Ni2V2O7 (C2/c)

This crystal was derived from Cu2V2O7 (C2/c) by replacing Cu by Ni.

Method
We optimised the atoms and lattice with plane-wave r2SCAN in our DFT code, keeping the symmetry. For comparison we relaxed it with the hybrid HSE06 (our DFT code) and PBEsol (our DFT code).

Computing times, on virtual CPUs of a shared AMD EPYC server
Method | k-points | One run
r2SCAN (our DFT code) | 4×4×3 | 80 s on 2 CPUs
PBEsol (our DFT code) | 4×4×3 | 52 s on 2 CPUs
r2SCAN+rVV10 (our DFT code) | 4×4×3 | 51 s on 2 CPUs
HSE06 (our DFT code) | 3×3×2 | 98 s on 4 CPUs
HSEsol (our DFT code) | 3×3×2 | 1.8 min on 4 CPUs
HSE06 (VASP) | 3×3×2 | not given
PBEsol+DMFT (w2dynamics) | 6×6×4 | not given
One run is the wall time to compute the 22-atom cell from scratch, at fixed geometry with those k-points, plus any analysis of its bands, orbitals and charges, which differs between methods. Semilocal runs correct the energies, forces and stresses of HSE06 (our DFT code) and HSEsol (our DFT code) for a coarse k-mesh, and a single run's time leaves them out. DMFT's k-points and times are for primitive cells, which can have fewer atoms, and one run covers its bands and all the iterations of its loop.

The HSE06 k-mesh is coarse, which can put its gap about 0.05 eV off. Bulk Ni2V2O7 was computed with parallel spins. At its relaxed geometry under PBEsol, the lower of two antiparallel starts ends about 20 meV per magnetic atom lower, so the moment, gap and stability given are not the ground state's.

Structure
data_Ni2V2O7
_symmetry_space_group_name_H-M 'C2/c'
_symmetry_Int_Tables_number 15
_cell_length_a 7.523
_cell_length_b 8.085
_cell_length_c 10.131
_cell_angle_alpha 90
_cell_angle_beta 111.36
_cell_angle_gamma 90
loop_
_atom_site_label
_atom_site_fract_x
_atom_site_fract_y
_atom_site_fract_z
O1 0 0.3693 0.25
O2 0.1043 0.0929 0.6027
O3 0.2324 0.0979 0.369
O4 0.2608 0.2443 0.1298
V1 0.2275 0.2764 0.2878
Ni1 0.3246 0.4263 0.0192

Stability
At 0 K, PBEsol finds no imaginary vibration at the zone centre.

Properties
Band gap (eV): r2SCAN gives 1.40, HSE06 gives 3.50, PBEsol gives 0.18
Formation energy (eV/atom): r2SCAN gives −2.046, HSE06 gives −2.111, PBEsol gives −1.744
Spin moment per atom (μB): r2SCAN gives 0.36, HSE06 gives 0.36, PBEsol gives 0.36
Volume per atom (Å³): r2SCAN gives 13.04, HSE06 gives 13.26, PBEsol gives 12.79

In r2SCAN the valence edge is mainly Ni d and O p; the conduction edge is mainly Ni d and V d. Dynamical mean-field theory (PBEsol+DMFT in w2dynamics; U = 8.9 eV and J = 0.93 eV on Ni d; U = 5.8 eV and J = 0.64 eV on V d; a static U of 8 eV on O p) describes the paramagnet at 600 K. Such results depend on U and J, and a gap is typically 0.6 eV off. The paramagnet is an insulator, whose states are 68% V and Ni d just below the gap and 81% just above. It has a gap of about 2.8 eV and unscreened d moments of up to 1.8 μB.